Relaxed structures: SnSi3

One point defect at a time was put into SnSi3: Si vacancy (next to 4 Si); Si vacancy (next to 1 Si and 3 Sn); Sn vacancy. The perfect cell has 36 atoms. Its lattice was held, and the atoms relaxed.

A neutral Si vacancy (next to 4 Si) in SnSi3 (P3m1), 36-atom cell, spin-polarized, relaxed in r2SCAN (VASP):
{"group": "R3m", "cell": {"a": 12.074, "c": 20.062}, "sites": [["Si", "3a", 0, 0, 0.0817], ["Si", "3a", 0, 0, 0.4151], ["Si", "3a", 0, 0, 0.5322], ["Si", "3a", 0, 0, 0.7471], ["Si", "3a", 0, 0, 0.8648], ["Si", "9b", 0.2198, 0.1099, 0.376], ["Si", "9b", 0.2202, 0.1101, 0.0449], ["Si", "9b", 0.222, 0.4441, 0.378], ["Si", "18c", 0.0013, 0.3335, 0.0799], ["Si", "18c", 0.0089, 0.3408, 0.8648], ["Sn", "9b", 0.1845, 0.0922, 0.2438], ["Sn", "9b", 0.2216, 0.4432, 0.2476], ["Sn", "9b", 0.2222, 0.4443, 0.5813]]}

A neutral Si vacancy (next to 4 Si) in SnSi3 (P3m1), 36-atom cell, spin-polarized, relaxed in PBEsol (VASP):
{"group": "R3m", "cell": {"a": 12.041, "c": 19.998}, "sites": [["Si", "3a", 0, 0, 0.0872], ["Si", "3a", 0, 0, 0.4141], ["Si", "3a", 0, 0, 0.5315], ["Si", "3a", 0, 0, 0.7467], ["Si", "3a", 0, 0, 0.8648], ["Si", "9b", 0.219, 0.1095, 0.046], ["Si", "9b", 0.2199, 0.1099, 0.3751], ["Si", "9b", 0.2221, 0.4442, 0.378], ["Si", "18c", 0.0015, 0.3337, 0.0795], ["Si", "18c", 0.0092, 0.3405, 0.8648], ["Sn", "9b", 0.1808, 0.0904, 0.2425], ["Sn", "9b", 0.2215, 0.4429, 0.2476], ["Sn", "9b", 0.2219, 0.1109, 0.9155]]}

A neutral Si vacancy (next to 1 Si and 3 Sn) in SnSi3 (P3m1), 36-atom cell, spin-polarized, relaxed in r2SCAN (VASP):
{"group": "R3m", "cell": {"a": 12.074, "c": 20.062}, "sites": [["Si", "3a", 0, 0, 0.0783], ["Si", "3a", 0, 0, 0.4118], ["Si", "3a", 0, 0, 0.5288], ["Si", "3a", 0, 0, 0.7437], ["Si", "3a", 0, 0, 0.8615], ["Si", "9b", 0.2198, 0.1099, 0.3726], ["Si", "9b", 0.2202, 0.1101, 0.0415], ["Si", "9b", 0.222, 0.4441, 0.3747], ["Si", "18c", 0.0013, 0.3335, 0.0765], ["Si", "18c", 0.0089, 0.3408, 0.8614], ["Sn", "9b", 0.1844, 0.0922, 0.2405], ["Sn", "9b", 0.2216, 0.4431, 0.2442], ["Sn", "9b", 0.2222, 0.4443, 0.5779]]}

A neutral Si vacancy (next to 1 Si and 3 Sn) in SnSi3 (P3m1), 36-atom cell, spin-polarized, relaxed in PBEsol (VASP):
{"group": "R3m", "cell": {"a": 12.041, "c": 19.998}, "sites": [["Si", "3a", 0, 0, 0.0838], ["Si", "3a", 0, 0, 0.4107], ["Si", "3a", 0, 0, 0.5281], ["Si", "3a", 0, 0, 0.7434], ["Si", "3a", 0, 0, 0.8615], ["Si", "9b", 0.2191, 0.1095, 0.0426], ["Si", "9b", 0.2199, 0.1099, 0.3717], ["Si", "9b", 0.2221, 0.4442, 0.3747], ["Si", "18c", 0.0015, 0.3337, 0.0762], ["Si", "18c", 0.0092, 0.3406, 0.8614], ["Sn", "9b", 0.1808, 0.0904, 0.2391], ["Sn", "9b", 0.2215, 0.443, 0.2442], ["Sn", "9b", 0.2219, 0.111, 0.9121]]}

A neutral Sn vacancy in SnSi3 (P3m1), 36-atom cell, relaxed in r2SCAN (VASP):
{"group": "R3m", "cell": {"a": 12.074, "c": 20.062}, "sites": [["Si", "3a", 0, 0, 0.2624], ["Si", "3a", 0, 0, 0.5926], ["Si", "3a", 0, 0, 0.928], ["Si", "9b", 0.0797, 0.1595, 0.7533], ["Si", "9b", 0.1081, 0.5541, 0.0819], ["Si", "9b", 0.1082, 0.2164, 0.635], ["Si", "9b", 0.1101, 0.2203, 0.9653], ["Si", "9b", 0.1102, 0.5551, 0.7503], ["Si", "9b", 0.1102, 0.5551, 0.964], ["Si", "18c", 0.0004, 0.3355, 0.2633], ["Sn", "3a", 0, 0, 0.1324], ["Sn", "3a", 0, 0, 0.4643], ["Sn", "18c", 0.0025, 0.3211, 0.7984]]}

A neutral Sn vacancy in SnSi3 (P3m1), 36-atom cell, relaxed in PBEsol (VASP):
{"group": "R3m", "cell": {"a": 12.041, "c": 19.998}, "sites": [["Si", "3a", 0, 0, 0.2631], ["Si", "3a", 0, 0, 0.5936], ["Si", "3a", 0, 0, 0.9158], ["Si", "9b", 0.0757, 0.1513, 0.7551], ["Si", "9b", 0.1069, 0.5534, 0.0818], ["Si", "9b", 0.1081, 0.2162, 0.9639], ["Si", "9b", 0.1082, 0.2163, 0.6366], ["Si", "9b", 0.1096, 0.5548, 0.7495], ["Si", "9b", 0.1097, 0.5549, 0.9638], ["Si", "18c", 0.0026, 0.3337, 0.5974], ["Sn", "3a", 0, 0, 0.1331], ["Sn", "3a", 0, 0, 0.4649], ["Sn", "18c", 0.0049, 0.3213, 0.7989]]}
